Relaxed structures: CdAs2O6

In CdAs2O6, every As atom was replaced by P or Bi. Each began in the structure of CdAs2O6, and the atoms and the lattice relaxed within its symmetry.

CdAs2O6 (P-31m), relaxed in PBEsol (VASP):
{"group": "P-31m", "cell": {"a": 4.88, "c": 4.889}, "sites": [["As", "2d", "1/3", "2/3", 0.5], ["Cd", "1a", 0, 0, 0], ["O", "6k", 0, 0.3756, 0.7118]]}

CdAs2O6 (P-31m), relaxed in LDA (Quantum ESPRESSO):
{"group": "P-31m", "cell": {"a": 4.864, "c": 4.798}, "sites": [["As", "2d", "1/3", "2/3", 0.5], ["Cd", "1a", 0, 0, 0], ["O", "6k", 0, 0.3745, 0.7152]]}

CdP2O6 (P-31m), relaxed in LDA (Quantum ESPRESSO):
{"group": "P-31m", "cell": {"a": 4.511, "c": 4.84}, "sites": [["Cd", "1a", 0, 0, 0], ["O", "6k", 0, 0.3803, 0.6954], ["P", "2d", "1/3", "2/3", 0.5]]}

CdP2O6 (P-31m), held on the lattice of CdAs2O6, relaxed in PBEsol (VASP):
{"group": "P-31m", "cell": {"a": 4.88, "c": 4.889}, "sites": [["Cd", "1a", 0, 0, 0], ["O", "6k", 0, 0.3881, 0.6954], ["P", "2d", "1/3", "2/3", 0.5]]}
